Relaxed structures: Sr2In6Si

In Sr2In6Si, every Si atom was replaced by Cd or Pb. Each began in the structure of Sr2In6Si, and the atoms and the lattice relaxed within its symmetry.

Sr2In6Si (P-3m1), relaxed in r2SCAN+rVV10+SOC:
{"group": "P-3m1", "cell": {"a": 6.627, "c": 6.292}, "sites": [["In", "6i", 0.1752, 0.3504, 0.6792], ["Si", "1a", 0, 0, 0], ["Sr", "2d", "1/3", "2/3", 0.1492]]}

Sr2In6Cd (P-3m1), relaxed in r2SCAN+rVV10+SOC:
{"group": "P-3m1", "cell": {"a": 6.549, "c": 6.626}, "sites": [["Cd", "1a", 0, 0, 0], ["In", "6i", 0.1759, 0.3519, 0.6695], ["Sr", "2d", "1/3", "2/3", 0.1355]]}

Sr2In6Pb (P-3m1), relaxed in PBEsol:
{"group": "P-3m1", "cell": {"a": 6.701, "c": 6.614}, "sites": [["In", "6i", 0.1821, 0.3642, 0.6597], ["Pb", "1a", 0, 0, 0], ["Sr", "2d", "1/3", "2/3", 0.1423]]}

Sr2In6Pb (P-3m1), relaxed in r2SCAN+rVV10+SOC:
{"group": "P-3m1", "cell": {"a": 6.729, "c": 6.617}, "sites": [["In", "6i", 0.1823, 0.3646, 0.6592], ["Pb", "1a", 0, 0, 0], ["Sr", "2d", "1/3", "2/3", 0.1406]]}
